Relaxed structures: La6SnGe

One point defect at a time was put into La6SnGe: Ge vacancy; La vacancy (next to 8 La and 4 Sn). The perfect cell has 32 atoms. Its lattice was held, and the atoms relaxed.

La6SnGe (P4/mmm), relaxed in r2SCAN:
{"group": "P4/mmm", "cell": {"a": 4.971, "c": 9.919}, "sites": [["Ge", "1d", 0.5, 0.5, 0.5], ["La", "1a", 0, 0, 0], ["La", "1b", 0, 0, 0.5], ["La", "4i", 0, 0.5, 0.2593], ["Sn", "1c", 0.5, 0.5, 0]]}

La6SnGe (P4/mmm), relaxed in PBEsol:
{"group": "P4/mmm", "cell": {"a": 4.875, "c": 9.73}, "sites": [["Ge", "1d", 0.5, 0.5, 0.5], ["La", "1a", 0, 0, 0], ["La", "1b", 0, 0, 0.5], ["La", "4i", 0, 0.5, 0.2591], ["Sn", "1c", 0.5, 0.5, 0]]}

La6SnGe (P4/mmm), relaxed in r2SCAN+SOC:
{"group": "P4/mmm", "cell": {"a": 4.972, "c": 9.922}, "sites": [["Ge", "1d", 0.5, 0.5, 0.5], ["La", "1a", 0, 0, 0], ["La", "1b", 0, 0, 0.5], ["La", "4i", 0, 0.5, 0.2593], ["Sn", "1c", 0.5, 0.5, 0]]}

A neutral Ge vacancy in La6SnGe (P4/mmm), 32-atom cell, relaxed in r2SCAN:
{"group": "I4/mmm", "cell": {"a": 9.943, "c": 19.839}, "sites": [["Ge", "2a", 0, 0, 0], ["Ge", "4c", 0, 0.5, 0], ["La", "8f", 0.25, 0.25, 0.25], ["La", "8h", 0.233, 0.233, 0], ["La", "16n", 0, 0.2553, 0.3762], ["La", "16n", 0, 0.2581, 0.1199], ["Sn", "4d", 0, 0.5, 0.25], ["Sn", "4e", 0, 0, 0.2502]]}

A neutral Ge vacancy in La6SnGe (P4/mmm), 32-atom cell, relaxed in PBEsol:
{"group": "I4/mmm", "cell": {"a": 9.751, "c": 19.46}, "sites": [["Ge", "2a", 0, 0, 0], ["Ge", "4c", 0, 0.5, 0], ["La", "8f", 0.25, 0.25, 0.25], ["La", "8h", 0.237, 0.237, 0], ["La", "16n", 0, 0.2533, 0.1207], ["La", "16n", 0, 0.2559, 0.3775], ["Sn", "4d", 0, 0.5, 0.25], ["Sn", "4e", 0, 0, 0.2514]]}

A neutral Ge vacancy in La6SnGe (P4/mmm), 32-atom cell, relaxed in r2SCAN+SOC:
{"group": "I4/mmm", "cell": {"a": 9.943, "c": 19.843}, "sites": [["Ge", "2a", 0, 0, 0], ["Ge", "4c", 0, 0.5, 0], ["La", "8f", 0.25, 0.25, 0.25], ["La", "8h", 0.2329, 0.2329, 0], ["La", "16n", 0, 0.2551, 0.3762], ["La", "16n", 0, 0.2583, 0.1199], ["Sn", "4d", 0, 0.5, 0.25], ["Sn", "4e", 0, 0, 0.2501]]}

A neutral La vacancy (next to 8 La and 4 Sn) in La6SnGe (P4/mmm), 32-atom cell, relaxed in r2SCAN:
{"group": "I4/mmm", "cell": {"a": 9.943, "c": 19.839}, "sites": [["Ge", "8f", 0.25, 0.25, 0.25], ["La", "2b", 0, 0, 0.5], ["La", "4c", 0, 0.5, 0], ["La", "4d", 0, 0.5, 0.25], ["La", "4e", 0, 0, 0.2553], ["La", "16n", 0, 0.2323, 0.1204], ["La", "16n", 0, 0.2554, 0.369], ["Sn", "8h", 0.2443, 0.2443, 0.5]]}

A neutral La vacancy (next to 8 La and 4 Sn) in La6SnGe (P4/mmm), 32-atom cell, relaxed in PBEsol:
{"group": "I4/mmm", "cell": {"a": 9.751, "c": 19.46}, "sites": [["Ge", "8f", 0.25, 0.25, 0.25], ["La", "2b", 0, 0, 0.5], ["La", "4c", 0, 0.5, 0], ["La", "4d", 0, 0.5, 0.25], ["La", "4e", 0, 0, 0.254], ["La", "16n", 0, 0.2359, 0.1223], ["La", "16n", 0, 0.2535, 0.3696], ["Sn", "8h", 0.2454, 0.2454, 0.5]]}

A neutral La vacancy (next to 8 La and 4 Sn) in La6SnGe (P4/mmm), 32-atom cell, relaxed in r2SCAN+SOC:
{"group": "I4/mmm", "cell": {"a": 9.943, "c": 19.843}, "sites": [["Ge", "8f", 0.25, 0.25, 0.25], ["La", "2b", 0, 0, 0.5], ["La", "4c", 0, 0.5, 0], ["La", "4d", 0, 0.5, 0.25], ["La", "4e", 0, 0, 0.2553], ["La", "16n", 0, 0.2323, 0.1203], ["La", "16n", 0, 0.2554, 0.3691], ["Sn", "8h", 0.2443, 0.2443, 0.5]]}
